Relaxed structures: HoMn2Si2

Films of HoMn2Si2 with (100) faces were cut to different thicknesses. Each has the bulk's composition, and bare surfaces. The in-plane lattice was held at the bulk's, and all atoms relaxed.

HoMn2Si2 (I4/mmm), spin-polarized, relaxed in PBEsol (our DFT code):
{"group": "I4/mmm", "cell": {"a": 3.846, "c": 10.141}, "sites": [["Ho", "2a", 0, 0, 0], ["Mn", "4d", 0, 0.5, 0.25], ["Si", "4e", 0, 0, 0.38]]}

HoMn2Si2 (I4/mmm), spin-polarized, relaxed in r2SCAN (VASP):
{"group": "I4/mmm", "cell": {"a": 3.875, "c": 10.424}, "sites": [["Ho", "2a", 0, 0, 0], ["Mn", "4d", 0, 0.5, 0.25], ["Si", "4e", 0, 0, 0.3833]]}

HoMn2Si2 (I4/mmm), spin-polarized, relaxed in SCAN+rVV10 (VASP):
{"group": "I4/mmm", "cell": {"a": 3.854, "c": 10.287}, "sites": [["Ho", "2a", 0, 0, 0], ["Mn", "4d", 0, 0.5, 0.25], ["Si", "4e", 0, 0, 0.3821]]}

The (100) surface of HoMn2Si2 (I4/mmm), 3.8 Å film, spin-polarized, relaxed in PBEsol (our DFT code):
10
Lattice="10.1412 0 0 0 3.8463 0 0 0 14.9231" pbc="T T F"
Si 1.242 1.923 6.262
Si 8.899 1.923 6.262
Mn 2.523 0 6.607
Mn 7.618 0 6.607
Ho 5.071 1.923 6.856
Ho 0 0 8.067
Mn 2.547 1.923 8.317
Mn 7.594 1.923 8.317
Si 3.828 0 8.661
Si 6.313 0 8.661
